Relaxed structures: Ca8Mg2In

Films of Ca8Mg2In were cut with (010) or (100) faces. Each has the bulk's composition, and bare surfaces. Indices refer to the conventional cell of the ordered crystal (Imm2). The in-plane lattice was held at the bulk's, and all atoms relaxed.

The (010) surface of Ca8Mg2In (Imm2), 8.8 Å film, relaxed in r2SCAN:
11
Lattice="8.0622 0 0 0 5.5086 0 0 0 20.3402" pbc="T T F"
Ca 3.191 2.754 6.316
Mg 4.894 0 7.427
Ca 7.066 2.754 7.419
Ca 1.679 0 8.363
Ca 6.668 0 10.17
In 0.745 2.754 10.17
Ca 4.042 2.754 10.17
Ca 1.679 0 11.977
Mg 4.894 0 12.913
Ca 7.066 2.754 12.921
Ca 3.191 2.754 14.024

The (100) surface of Ca8Mg2In (Imm2), 8.2 Å film, relaxed in r2SCAN:
33
Lattice="8.0622 0 0 0 17.8737 0 0 0 18.4484" pbc="T T F"
Ca 3.15 5.475 6.217
Ca 3.15 12.399 6.217
Ca 7.22 6.29 6.383
Ca 7.22 11.584 6.383
Ca 5.547 2.03 6.601
Mg 0.84 3.051 6.582
In 1.084 8.937 6.645
Mg 0.84 14.823 6.582
Ca 5.547 15.843 6.601
Ca 2.326 0 6.744
Ca 4.196 8.937 7.1
In 4.545 0 9.224
Ca 7.739 0 9.224
Ca 3.013 2.996 9.224
Ca 7.252 3.873 9.224
Mg 4.975 6.18 9.224
Ca 1.657 6.844 9.224
Ca 7.029 8.937 9.224
Ca 1.657 11.03 9.224
Mg 4.975 11.693 9.224
Ca 7.252 14.001 9.224
Ca 3.013 14.878 9.224
Ca 4.196 8.937 11.348
Ca 2.326 0 11.704
Ca 5.547 2.03 11.847
In 1.084 8.937 11.804
Ca 5.547 15.843 11.847
Mg 0.84 3.051 11.867
Mg 0.84 14.823 11.867
Ca 7.22 6.29 12.066
Ca 7.22 11.584 12.066
Ca 3.15 5.475 12.231
Ca 3.15 12.399 12.231
